Relaxed structures: RuNiCu2Al4

One point defect at a time was put into RuNiCu2Al4: Ru vacancy; Ni-on-Ru antisite. The perfect cell has 32 atoms. Its lattice was held, and the atoms relaxed.

RuNiCu2Al4 (Amm2), relaxed in r2SCAN+rVV10:
{"group": "Amm2", "cell": {"a": 3.011, "b": 5.739, "c": 11.666}, "sites": [["Al", "4d", 0, 0.2424, 0.0023], ["Al", "4d", 0, 0.2456, 0.2478], ["Cu", "2b", 0.5, 0, 0.3766], ["Cu", "2b", 0.5, 0, 0.6255], ["Ni", "2b", 0.5, 0, 0.1251], ["Ru", "2b", 0.5, 0, 0.8726]]}

A neutral Ru vacancy in RuNiCu2Al4 (Amm2), 32-atom cell, relaxed in r2SCAN:
31
Lattice="3.0176 -2.8757 5.8459 -3.0176 2.8757 5.8459 -6.0352 -5.7515 0" pbc="T T T"
Ni -4.526 -5.751 1.525
Cu -4.537 -2.914 1.466
Al -2.997 -4.343 2.894
Al -3.023 -1.422 2.882
Al -0.02 -1.408 2.894
Al -6.094 -4.296 2.954
Cu -4.526 -5.751 4.409
Cu -1.474 -5.701 4.406
Ru -4.516 -2.892 4.358
Ru -1.509 -2.876 4.355
Ru 1.498 -2.859 4.358
Cu -1.544 -0.051 4.406
Cu -4.526 0 4.409
Al -2.934 -7.27 5.809
Al -6.119 -4.233 5.809
Al -6.078 -1.526 5.833
Al -2.975 1.526 5.833
Al -2.997 -4.267 5.874
Al 0.014 -4.247 5.891
Al -3.031 -1.505 5.891
Al -0.02 -1.484 5.874
Cu -4.526 -5.751 7.23
Ni -4.553 -2.95 7.322
Ni -1.509 -2.876 7.332
Ni 1.535 -2.802 7.322
Cu -4.526 0 7.282
Cu -1.498 0.039 7.312
Al -3.013 -1.454 8.728
Al -5.976 -4.331 8.8
Al -3.049 -4.332 8.782
Al 0.031 -1.419 8.782

A neutral Ru vacancy in RuNiCu2Al4 (Amm2), 32-atom cell, relaxed in PBEsol:
31
Lattice="3.0148 -2.8693 5.8438 -3.0148 2.8693 5.8438 -6.0296 -5.7385 0" pbc="T T T"
Ni -4.522 -5.739 1.526
Cu -4.534 -2.911 1.469
Al -2.992 -4.337 2.892
Al -3.02 -1.417 2.879
Al -0.022 -1.402 2.892
Al -6.095 -4.285 2.958
Cu -4.522 -5.739 4.407
Cu -1.469 -5.682 4.408
Ru -4.508 -2.887 4.354
Ru -1.507 -2.869 4.352
Ru 1.493 -2.852 4.354
Cu -1.546 -0.056 4.408
Cu -4.522 0 4.409
Al -2.927 -7.253 5.802
Al -6.117 -4.224 5.802
Al -6.074 -1.523 5.828
Al -2.97 1.523 5.828
Al -2.993 -4.261 5.873
Al 0.014 -4.238 5.891
Al -3.029 -1.501 5.891
Al -0.022 -1.478 5.873
Cu -4.522 -5.739 7.222
Ni -4.551 -2.949 7.315
Ni -1.507 -2.869 7.332
Ni 1.536 -2.79 7.315
Cu -4.522 0 7.278
Cu -1.496 0.042 7.313
Al -3.01 -1.452 8.723
Al -5.964 -4.323 8.802
Al -3.05 -4.324 8.782
Al 0.035 -1.414 8.782

A neutral Ru vacancy in RuNiCu2Al4 (Amm2), 32-atom cell, relaxed in r2SCAN+rVV10:
31
Lattice="3.0108 -2.8694 5.8328 -3.0108 2.8694 5.8328 -6.0216 -5.7388 0" pbc="T T T"
Ni -4.516 -5.739 1.524
Cu -4.528 -2.907 1.464
Al -6.083 -4.286 2.948
Al -2.991 -4.334 2.887
Al -3.016 -1.418 2.875
Al -0.02 -1.405 2.887
Ru -4.505 -2.886 4.349
Ru -1.505 -2.869 4.346
Ru 1.494 -2.853 4.349
Cu -4.516 -5.739 4.398
Cu -1.471 -5.687 4.396
Cu -1.54 -0.052 4.396
Cu -4.516 0 4.397
Al -2.926 -7.253 5.795
Al -6.107 -4.224 5.795
Al -6.066 -1.521 5.82
Al -2.966 1.521 5.82
Al -2.991 -4.259 5.862
Al 0.013 -4.24 5.878
Al -3.024 -1.499 5.878
Al -0.02 -1.48 5.862
Cu -4.516 -5.739 7.212
Ni -4.543 -2.941 7.303
Ni -1.505 -2.869 7.316
Ni 1.532 -2.798 7.303
Cu -4.516 0 7.266
Cu -1.494 0.038 7.297
Al -3.006 -1.452 8.708
Al -5.96 -4.322 8.781
Al -3.045 -4.323 8.763
Al 0.034 -1.416 8.763

A neutral Ni-on-Ru antisite in RuNiCu2Al4 (Amm2), 32-atom cell, relaxed in r2SCAN:
32
Lattice="3.0176 -2.8757 5.8459 -3.0176 2.8757 5.8459 -6.0352 -5.7515 0" pbc="T T T"
Ni -4.526 -5.751 1.496
Cu -4.542 -2.885 1.468
Cu -1.509 -2.876 1.464
Ni -1.485 0.025 1.464
Al -6.068 -4.331 2.916
Al -3.016 -4.337 2.901
Al -3.023 -1.415 2.893
Al -0.002 -1.414 2.901
Cu -4.526 -5.751 4.404
Cu -1.496 -5.72 4.41
Ru -4.546 -2.883 4.354
Ru -1.509 -2.876 4.356
Cu -4.526 0 4.402
Cu -1.521 -0.031 4.41
Al -2.98 -7.241 5.854
Al -6.073 -4.262 5.854
Al -3.018 -4.263 5.869
Al 0.012 -4.262 5.877
Al -6.062 -1.49 5.862
Al -3.03 -1.49 5.877
Al 0 -1.488 5.869
Al -2.991 1.49 5.862
Cu -4.526 -5.751 7.271
Ni -4.551 -2.9 7.31
Ni -1.509 -2.876 7.309
Cu -1.494 0.009 7.314
Al -3.012 -1.46 8.739
Al -6.002 -4.296 8.762
Al -3.044 -4.295 8.753
Al 0.026 -1.457 8.753
Ni -4.526 -5.751 10.203
Ru -1.489 0.007 10.2

A neutral Ni-on-Ru antisite in RuNiCu2Al4 (Amm2), 32-atom cell, relaxed in PBEsol:
32
Lattice="3.0148 -2.8693 5.8438 -3.0148 2.8693 5.8438 -6.0296 -5.7385 0" pbc="T T T"
Ni -4.522 -5.739 1.496
Cu -4.537 -2.881 1.469
Cu -1.507 -2.869 1.465
Al -6.063 -4.322 2.917
Al -3.012 -4.33 2.899
Al -3.02 -1.41 2.891
Al -0.003 -1.409 2.899
Cu -4.522 -5.739 4.404
Cu -1.492 -5.705 4.41
Ru -4.538 -2.877 4.351
Ru -1.507 -2.869 4.353
Cu -4.522 0 4.402
Cu -1.523 -0.034 4.41
Al -2.976 -7.224 5.849
Al -6.068 -4.253 5.849
Al -3.014 -4.256 5.867
Al 0.013 -4.253 5.876
Al -6.055 -1.486 5.859
Al -3.028 -1.485 5.876
Al -0.001 -1.482 5.867
Al -2.989 1.486 5.859
Cu -4.522 -5.739 7.268
Ni -4.547 -2.897 7.305
Ni -1.507 -2.869 7.305
Ni 1.532 -2.842 7.305
Cu -1.492 0.011 7.313
Al -3.009 -1.459 8.735
Al -5.996 -4.286 8.761
Al -3.04 -4.285 8.751
Al 0.025 -1.453 8.751
Ni -4.522 -5.739 10.197
Ru -1.491 0.007 10.194

A neutral Ni-on-Ru antisite in RuNiCu2Al4 (Amm2), 32-atom cell, relaxed in r2SCAN+rVV10:
32
Lattice="3.0108 -2.8694 5.8328 -3.0108 2.8694 5.8328 -6.0216 -5.7388 0" pbc="T T T"
Ni -4.516 -5.739 1.493
Cu -4.532 -2.877 1.466
Cu -1.505 -2.869 1.462
Ni -1.481 0.023 1.46
Al -6.055 -4.322 2.909
Al -3.01 -4.328 2.893
Al -3.016 -1.411 2.886
Al -0.001 -1.411 2.893
Ru -4.536 -2.876 4.345
Ru -1.505 -2.869 4.347
Cu -4.516 -5.739 4.394
Cu -1.494 -5.708 4.399
Cu -4.516 0 4.391
Cu -1.517 -0.031 4.399
Al -2.973 -7.224 5.841
Al -6.06 -4.254 5.841
Al -6.049 -1.484 5.849
Al -2.984 1.484 5.849
Al -3.011 -4.255 5.857
Al 0.012 -4.255 5.864
Al -3.023 -1.484 5.864
Al 0 -1.484 5.857
Cu -4.516 -5.739 7.256
Ni -4.541 -2.892 7.292
Ni -1.505 -2.869 7.292
Cu -1.489 0.008 7.299
Al -5.988 -4.287 8.742
Al -3.038 -4.285 8.733
Al -3.006 -1.458 8.719
Al 0.027 -1.454 8.733
Ni -4.516 -5.739 10.18
Ru -1.485 0.006 10.177
